Relaxed structures: SnO

Biaxial strain was applied to SnO in the (100) plane. Positive strain is tensile. The atoms and the rest of the lattice relaxed, so that the only stress is the imposed one.

SnO (Pmn21), relaxed in HSE06+D3(BJ) (VASP):
{"group": "Pmn2_1", "cell": {"a": 3.277, "b": 5.562, "c": 3.963}, "sites": [["O", "2a", 0, 0.8898, 0.7816], ["Sn", "2a", 0, 0.2382, 0.9947]]}

SnO (Pmn21), -0.5% biaxial strain in the (100) plane, relaxed in r2SCAN+D3(BJ) (VASP) (doubtful):
{"group": "Pmn2_1", "cell": {"a": 3.309, "b": 5.713, "c": 4.025}, "sites": [["O", "2a", 0, 0.8931, 0.7798], ["Sn", "2a", 0, 0.2315, 0.9965]]}

SnO (Pmn21), -0.5% biaxial strain in the (100) plane, relaxed in rev-vdW-DF2 (VASP):
{"group": "Pmn2_1", "cell": {"a": 3.368, "b": 5.831, "c": 3.843}, "sites": [["O", "2a", 0, 0.8836, 0.7944], ["Sn", "2a", 0, 0.2308, 0.9819]]}

SnO (Pmn21), -0.5% biaxial strain in the (100) plane, relaxed in r2SCAN+rVV10 (VASP):
{"group": "Pmn2_1", "cell": {"a": 3.315, "b": 5.741, "c": 3.931}, "sites": [["O", "2a", 0, 0.8903, 0.7845], ["Sn", "2a", 0, 0.232, 0.9918]]}

SnO (Pmn21), -0.5% biaxial strain in the (100) plane, relaxed in HSE06+D3(BJ) (VASP):
{"group": "Pmn2_1", "cell": {"a": 3.279, "b": 5.533, "c": 3.943}, "sites": [["O", "2a", 0, 0.8887, 0.7824], ["Sn", "2a", 0, 0.2397, 0.9939]]}

SnO (Pmn21), -1% biaxial strain in the (100) plane, relaxed in r2SCAN+D3(BJ) (VASP) (doubtful):
{"group": "Pmn2_1", "cell": {"a": 3.312, "b": 5.684, "c": 4.005}, "sites": [["O", "2a", 0, 0.892, 0.7806], ["Sn", "2a", 0, 0.2328, 0.9957]]}

SnO (Pmn21), -1% biaxial strain in the (100) plane, relaxed in rev-vdW-DF2 (VASP):
{"group": "Pmn2_1", "cell": {"a": 3.372, "b": 5.802, "c": 3.824}, "sites": [["O", "2a", 0, 0.8827, 0.7953], ["Sn", "2a", 0, 0.2321, 0.981]]}

SnO (Pmn21), -1% biaxial strain in the (100) plane, relaxed in r2SCAN+rVV10 (VASP):
{"group": "Pmn2_1", "cell": {"a": 3.318, "b": 5.712, "c": 3.911}, "sites": [["O", "2a", 0, 0.8893, 0.7853], ["Sn", "2a", 0, 0.2333, 0.991]]}

SnO (Pmn21), -1% biaxial strain in the (100) plane, relaxed in HSE06+D3(BJ) (VASP):
{"group": "Pmn2_1", "cell": {"a": 3.282, "b": 5.505, "c": 3.923}, "sites": [["O", "2a", 0, 0.8877, 0.7831], ["Sn", "2a", 0, 0.241, 0.9932]]}

SnO (Pmn21), -1.5% biaxial strain in the (100) plane, relaxed in r2SCAN+D3(BJ) (VASP) (doubtful):
{"group": "Pmn2_1", "cell": {"a": 3.315, "b": 5.656, "c": 3.985}, "sites": [["O", "2a", 0, 0.8909, 0.7814], ["Sn", "2a", 0, 0.2342, 0.9949]]}

SnO (Pmn21), -1.5% biaxial strain in the (100) plane, relaxed in rev-vdW-DF2 (VASP):
{"group": "Pmn2_1", "cell": {"a": 3.375, "b": 5.773, "c": 3.805}, "sites": [["O", "2a", 0, 0.8817, 0.7962], ["Sn", "2a", 0, 0.2334, 0.9801]]}

SnO (Pmn21), -1.5% biaxial strain in the (100) plane, relaxed in r2SCAN+rVV10 (VASP):
{"group": "Pmn2_1", "cell": {"a": 3.322, "b": 5.683, "c": 3.891}, "sites": [["O", "2a", 0, 0.8883, 0.786], ["Sn", "2a", 0, 0.2347, 0.9903]]}

SnO (Pmn21), -1.5% biaxial strain in the (100) plane, relaxed in HSE06+D3(BJ) (VASP):
{"group": "Pmn2_1", "cell": {"a": 3.285, "b": 5.477, "c": 3.903}, "sites": [["O", "2a", 0, 0.8867, 0.7838], ["Sn", "2a", 0, 0.2423, 0.9925]]}

SnO (Pmn21), -1.5% biaxial strain in the (100) plane, other dimensions held, relaxed in r2SCAN+D3(BJ) (VASP) (doubtful):
{"group": "Pmn2_1", "cell": {"a": 3.306, "b": 5.656, "c": 3.985}, "sites": [["O", "2a", 0, 0.8906, 0.7819], ["Sn", "2a", 0, 0.2343, 0.9944]]}

SnO (Pmn21), -1.5% biaxial strain in the (100) plane, other dimensions held, relaxed in rev-vdW-DF2 (VASP):
{"group": "Pmn2_1", "cell": {"a": 3.365, "b": 5.773, "c": 3.805}, "sites": [["O", "2a", 0, 0.8815, 0.7968], ["Sn", "2a", 0, 0.2336, 0.9795]]}

SnO (Pmn21), -1.5% biaxial strain in the (100) plane, other dimensions held, relaxed in r2SCAN+rVV10 (VASP):
{"group": "Pmn2_1", "cell": {"a": 3.313, "b": 5.683, "c": 3.891}, "sites": [["O", "2a", 0, 0.8881, 0.7865], ["Sn", "2a", 0, 0.2348, 0.9898]]}

SnO (Pmn21), -1.5% biaxial strain in the (100) plane, other dimensions held, relaxed in HSE06+D3(BJ) (VASP):
{"group": "Pmn2_1", "cell": {"a": 3.277, "b": 5.477, "c": 3.903}, "sites": [["O", "2a", 0, 0.8865, 0.7844], ["Sn", "2a", 0, 0.2424, 0.9919]]}
